Relaxed structures: Ba2TiSnO6

Biaxial strain was applied to Ba2TiSnO6 in the (001) plane. Positive strain is tensile. The atoms and the rest of the lattice relaxed, so that the only stress is the imposed one.

Ba2TiSnO6 (Fm-3m), -2.4% biaxial strain in the (001) plane, relaxed in PBEsol (VASP):
{"group": "I4/mmm", "cell": {"a": 5.586, "c": 8.235}, "sites": [["Ba", "4d", 0, 0.5, 0.25], ["O", "4e", 0, 0, 0.256], ["O", "8h", 0.2434, 0.2434, 0.5], ["Sn", "2a", 0, 0, 0], ["Ti", "2b", 0, 0, 0.5]]}

Ba2TiSnO6 (Fm-3m), -1.2% biaxial strain in the (001) plane, relaxed in PBEsol (VASP):
{"group": "I4/mmm", "cell": {"a": 5.655, "c": 8.162}, "sites": [["Ba", "4d", 0, 0.5, 0.25], ["O", "4e", 0, 0, 0.2562], ["O", "8h", 0.2434, 0.2434, 0.5], ["Sn", "2a", 0, 0, 0], ["Ti", "2b", 0, 0, 0.5]]}

Ba2TiSnO6 (Fm-3m), +1.2% biaxial strain in the (001) plane, relaxed in PBEsol (VASP):
{"group": "I4/mmm", "cell": {"a": 5.792, "c": 8.032}, "sites": [["Ba", "4d", 0, 0.5, 0.25], ["O", "4e", 0, 0, 0.2568], ["O", "8h", 0.2436, 0.2436, 0.5], ["Sn", "2a", 0, 0, 0], ["Ti", "2b", 0, 0, 0.5]]}

Ba2TiSnO6 (Fm-3m), +2.4% biaxial strain in the (001) plane, relaxed in PBEsol (VASP):
{"group": "I4/mmm", "cell": {"a": 5.861, "c": 7.974}, "sites": [["Ba", "4d", 0, 0.5, 0.25], ["O", "4e", 0, 0, 0.257], ["O", "8h", 0.2437, 0.2437, 0.5], ["Sn", "2a", 0, 0, 0], ["Ti", "2b", 0, 0, 0.5]]}

Ba2TiSnO6 (Fm-3m), +2.4% biaxial strain in the (001) plane, other dimensions held, relaxed in PBEsol (VASP):
{"group": "I4/mmm", "cell": {"a": 5.861, "c": 8.094}, "sites": [["Ba", "4d", 0, 0.5, 0.25], ["O", "4e", 0, 0, 0.243], ["O", "8h", 0.2436, 0.2436, 0], ["Sn", "2b", 0, 0, 0.5], ["Ti", "2a", 0, 0, 0]]}
